Crystal record: MgSn2S3 (P-3m1)

MgSn2S3 was modelled from CaSn2S3 (P-3m1) by replacing Ca by Mg.

Method
VASP relaxed the cell in r2SCAN, with PBE PAW potentials (Mg, S, Sn_d), a 520 eV cutoff, Gaussian smearing of 0.1 eV. That geometry also served for the hybrid HSE06 (VASP). A copy was also relaxed with PBEsol (VASP).

Computing times, on virtual CPUs of a shared Intel Xeon server
Method | k-points | One run
r2SCAN (VASP) | 10×10×4 | not given
r2SCAN (GPAW) | 10×10×4 | 2.5 min on 6 CPUs
PBEsol (VASP) | 10×10×4 | not given
SCAN (GPAW) | 10×10×4 | 6.3 min on 2 CPUs
TM (VASP) | 10×10×4 | not given
HSE06 (VASP) | 10×10×4 | not given
One run is the wall time to compute the 6-atom cell from scratch, at fixed geometry with those k-points, plus any analysis of its bands, orbitals and charges, which differs between methods. HSE06 (VASP) takes its exact exchange from every second k-point along each axis.

The formation energy's elemental references include the S8 molecule. The density of states is a broadened average over interpolated bands, and can be 20% or more from the value at the Fermi level itself.

Structure
data_MgSn2S3
_symmetry_space_group_name_H-M 'P-3m1'
_symmetry_Int_Tables_number 164
_cell_length_a 3.962
_cell_length_b 3.962
_cell_length_c 9.887
_cell_angle_alpha 90
_cell_angle_beta 90
_cell_angle_gamma 120
loop_
_atom_site_label
_atom_site_fract_x
_atom_site_fract_y
_atom_site_fract_z
S1 0 0 0.5
S2 0.6667 0.3333 0.1412
Mg1 0 0 0
Sn1 0.3333 0.6667 0.3238

Stability
At 0 K, PBEsol finds no imaginary vibration at the zone centre, though the machine-learned potential PET-MAD-S 1.6 finds a vibration that is very soft or unstable.

Properties
Band gap (eV): r2SCAN gives 0.05, HSE06 gives 0.24, PBEsol gives 0.00
Formation energy (eV/atom): r2SCAN gives −0.758, PBEsol gives −0.741
Volume per atom (Å³): r2SCAN gives 22.40, PBEsol gives 21.84
Bulk modulus (GPa): PBEsol gives 66
Density of states at E_F (states/eV per atom): PBEsol gives 0.04
Shear modulus (GPa): PBEsol gives 32